Relaxed structures: ZrTa2Si6

Films of ZrTa2Si6 with (001) faces were cut to different thicknesses. Each has the bulk's composition, and bare surfaces. Indices refer to the conventional cell of the ordered crystal (C222). On the hexagonal axes of the simpler crystal in which Zr and Ta aren't told apart, (001) is of the type {0001}. The in-plane lattice was held at the bulk's, and all atoms relaxed.

The (001) surface of ZrTa2Si6 (C222), 6.7 Å film, relaxed in PBE (VASP):
9
Lattice="4.8573 -0.0006 0 -2.402 4.2218 0 0 0 17.5188" pbc="T T F"
Si 1.259 0.553 6.469
Si 1.196 3.668 6.469
Ta -1.201 2.111 6.654
Si 3.724 0.659 8.759
Zr 1.228 2.111 8.759
Si -1.268 3.562 8.759
Ta 2.429 0 10.865
Si -0.142 1.368 11.05
Si 2.597 2.853 11.05

The (001) surface of ZrTa2Si6 (C222), 13.4 Å film, relaxed in PBE (VASP):
18
Lattice="4.8573 -0.0006 0 -2.402 4.2218 0 0 0 24.2167" pbc="T T F"
Si 1.249 0.515 6.453
Si 1.206 3.706 6.453
Ta -1.201 2.111 6.665
Zr 1.228 2.111 8.675
Si 3.732 0.667 8.795
Si -1.277 3.555 8.795
Ta 2.429 0 11.007
Si 0.002 1.363 10.999
Si 2.453 2.858 10.999
Si 1.183 0.676 13.217
Ta -1.201 2.111 13.21
Si 1.272 3.545 13.217
Si 3.721 0.648 15.421
Si -1.266 3.574 15.421
Zr 1.228 2.111 15.541
Ta 2.429 0 17.552
Si -0.17 1.34 17.764
Si 2.625 2.881 17.764

The (001) surface of ZrTa2Si6 (C222), 20.1 Å film, relaxed in PBE (VASP):
27
Lattice="4.8573 -0.0006 0 -2.402 4.2218 0 0 0 30.9145" pbc="T T F"
Si 1.246 0.516 6.45
Si 1.209 3.705 6.45
Ta -1.201 2.111 6.662
Zr 1.228 2.111 8.677
Si 3.736 0.665 8.791
Si -1.281 3.556 8.791
Ta 2.429 0 11
Si 0.004 1.372 11.004
Si 2.451 2.849 11.004
Si 1.176 0.664 13.201
Ta -1.201 2.111 13.226
Si 1.279 3.557 13.201
Si 3.722 0.66 15.457
Zr 1.228 2.111 15.457
Si -1.267 3.561 15.457
Ta 2.429 0 17.688
Si -0.004 1.351 17.714
Si 2.46 2.871 17.714
Si 1.19 0.682 19.911
Ta -1.201 2.111 19.914
Si 1.265 3.54 19.911
Si 3.725 0.645 22.123
Si -1.269 3.576 22.123
Zr 1.228 2.111 22.238
Ta 2.429 0 24.252
Si -0.168 1.339 24.464
Si 2.623 2.883 24.464
